Crystal record: Pu2Pt2Pb (P4/mbm)

This crystal was built from Pu2Pt2Sn (P4/mbm) by replacing Sn by Pb.

We optimised the atoms and lattice with plane-wave PBEsol in our DFT code, keeping the symmetry. For comparison we relaxed it with the hybrid HSE06 (our DFT code).

Computing times, on virtual CPUs of a shared AMD EPYC server
Method | k-points | One run
PBEsol (our DFT code) | 4×4×9 | 2.4 min on 2 CPUs
r2SCAN (our DFT code) | 4×4×9 | 84 s on 4 CPUs
HISS (our DFT code) | 4×4×9 | 14 min on 16 CPUs
HSE06 (our DFT code) | 4×4×9 | 17 min on 16 CPUs
One run is the wall time to compute the 10-atom cell from scratch, at fixed geometry with those k-points, plus any analysis of its bands, orbitals and charges, which differs between methods.

In compounds of U, Np and Pu the orbital moment opposes the spin and is usually the larger, so a spin moment doesn't compare with a measured moment. Several 5f metals to which DFT gives moments, such as δ-Pu and UAl2, really have no magnetic order. Spin-orbit coupling is strong in a 5f shell, and a method leaves it out unless its name or settings say otherwise. Energies that count from Pu use its fcc form with parallel spins, and not the stable α phase. PBEsol: Without a Hubbard U, the 5f levels lie too near the Fermi level, and PBEsol's volumes for magnetic 5f compounds are typically 4 to 5% below the measured ones. HSE06: A partly filled 5f shell can settle in one of several states, which need not be the lowest, nor the same in every cell. HSE06 tends to make a metal's bands too wide and its moments too large, so a GGA is often nearer to measurement. Bulk Pu2Pt2Pb was computed with parallel spins. At its relaxed geometry under PBEsol, the lower of two antiparallel starts ends within 15 meV per magnetic atom, so the true order is left open.

The crystal is tetragonal (P4/mbm). Its primitive cell in POSCAR format:
Pu2Pt2Pb
1.0
7.709 0 0
0 7.709 0
0 0 3.7061
Pb Pt Pu
2 4 4
Direct
0.5 0.5 0
0 0 0
0.1276 0.6276 0
0.6276 0.8724 0
0.8724 0.3724 0
0.3724 0.1276 0
0.327 0.827 0.5
0.827 0.673 0.5
0.173 0.327 0.5
0.673 0.173 0.5

Property | Method and value
Formation energy (eV/atom) | PBEsol gives −0.766
Spin moment per atom (μB) | PBEsol gives 2.05, HSE06 gives 2.07
Volume per atom (Å³) | PBEsol gives 22.02, HSE06 gives 23.63
Bulk modulus (GPa) | PBEsol gives 112

It has no band gap in PBEsol, and the states at the Fermi level are mainly Pu f. It has none in HISS or HSE06 either. r2SCAN in our DFT code disagrees on the formation energy, giving −0.959 eV/atom. r2SCAN-L in the program VASP has no result, as it failed a test of convergence.

At 0 K, PBEsol finds no imaginary vibration at the zone centre.